Relaxed structures: W2B3

In W2B3, a fraction x of the B atoms was replaced by C. Every composition used one cell of 5 atoms with 3 of these sites, and the atoms and the lattice relaxed.

W2B3 (Imm2), relaxed in N12 (VASP):
{"group": "Imm2", "cell": {"a": 3.036, "b": 3.1, "c": 10.361}, "sites": [["B", "2a", 0, 0, 0.4169], ["B", "2a", 0, 0, 0.5877], ["B", "2b", 0, 0.5, 0.1788], ["W", "2a", 0, 0, 0.9978], ["W", "2b", 0, 0.5, 0.7575]]}

W2B2C (Imm2), unstable to distortion according to a learned potential, relaxed in PBEsol (GPAW):
{"group": "Imm2", "cell": {"a": 2.994, "b": 3.116, "c": 10.113}, "sites": [["B", "2a", 0, 0, 0.4215], ["B", "2b", 0, 0.5, 0.1771], ["C", "2a", 0, 0, 0.5854], ["W", "2a", 0, 0, 0.9997], ["W", "2b", 0, 0.5, 0.755]]}

W2B2C (Imm2), unstable to distortion according to a learned potential, relaxed in N12 (VASP):
{"group": "Imm2", "cell": {"a": 2.989, "b": 3.134, "c": 10.112}, "sites": [["B", "2a", 0, 0, 0.4221], ["B", "2b", 0, 0.5, 0.1771], ["C", "2a", 0, 0, 0.5848], ["W", "2a", 0, 0, 0.999], ["W", "2b", 0, 0.5, 0.7557]]}

W2BC2 (Imm2), unstable to distortion according to a learned potential, relaxed in PBEsol (GPAW):
{"group": "Imm2", "cell": {"a": 2.847, "b": 3.222, "c": 10.035}, "sites": [["B", "2a", 0, 0, 0.5872], ["C", "2a", 0, 0, 0.4236], ["C", "2b", 0, 0.5, 0.1771], ["W", "2a", 0, 0, 0.9922], ["W", "2b", 0, 0.5, 0.7587]]}

W2BC2 (Imm2), unstable to distortion according to a learned potential, relaxed in N12 (VASP):
{"group": "Imm2", "cell": {"a": 2.842, "b": 3.208, "c": 10.051}, "sites": [["B", "2a", 0, 0, 0.5873], ["C", "2a", 0, 0, 0.4241], ["C", "2b", 0, 0.5, 0.1771], ["W", "2a", 0, 0, 0.9901], ["W", "2b", 0, 0.5, 0.7602]]}

W2C3 (Imm2), relaxed in PBEsol (GPAW):
{"group": "Imm2", "cell": {"a": 2.886, "b": 2.924, "c": 12.575}, "sites": [["C", "2a", 0, 0, 0.4076], ["C", "2a", 0, 0, 0.53], ["C", "2b", 0, 0.5, 0.2318], ["W", "2a", 0, 0, 0.9865], ["W", "2b", 0, 0.5, 0.783]]}

W2C3 (Imm2), relaxed in N12 (VASP):
{"group": "Imm2", "cell": {"a": 2.871, "b": 2.9, "c": 13.663}, "sites": [["C", "2a", 0, 0, 0.4064], ["C", "2a", 0, 0, 0.5207], ["C", "2b", 0, 0.5, 0.2441], ["W", "2a", 0, 0, 0.9763], ["W", "2b", 0, 0.5, 0.7914]]}
